Relaxed structures: GaAlN2

Biaxial strain was applied to GaAlN2 in the (0001) plane. Positive strain is tensile. The atoms and the rest of the lattice relaxed, so that the only stress is the imposed one.

GaAlN2 (P3m1), +0.75% biaxial strain in the (0001) plane, relaxed in PBE (VASP):
{"group": "P3m1", "cell": {"a": 3.195, "c": 5.124}, "sites": [["Al", "1a", 0, 0, 0.9965], ["Ga", "1b", "1/3", "2/3", 0.4983], ["N", "1a", 0, 0, 0.3692], ["N", "1b", "1/3", "2/3", 0.8859]]}

GaAlN2 (P3m1), +1.5% biaxial strain in the (0001) plane, relaxed in PBE (VASP):
{"group": "P3m1", "cell": {"a": 3.219, "c": 5.107}, "sites": [["Al", "1a", 0, 0, 0.9958], ["Ga", "1b", "1/3", "2/3", 0.4974], ["N", "1a", 0, 0, 0.3701], ["N", "1b", "1/3", "2/3", 0.8867]]}

GaAlN2 (P3m1), +2.25% biaxial strain in the (0001) plane, relaxed in PBE (VASP):
{"group": "P3m1", "cell": {"a": 3.243, "c": 5.088}, "sites": [["Al", "1a", 0, 0, 0.9951], ["Ga", "1b", "1/3", "2/3", 0.4965], ["N", "1a", 0, 0, 0.371], ["N", "1b", "1/3", "2/3", 0.8875]]}

GaAlN2 (P3m1), +2.25% biaxial strain in the (0001) plane, other dimensions held, relaxed in PBE (VASP):
{"group": "P3m1", "cell": {"a": 3.243, "c": 5.143}, "sites": [["Al", "1a", 0, 0, 0.996], ["Ga", "1b", "1/3", "2/3", 0.4974], ["N", "1a", 0, 0, 0.37], ["N", "1b", "1/3", "2/3", 0.8866]]}
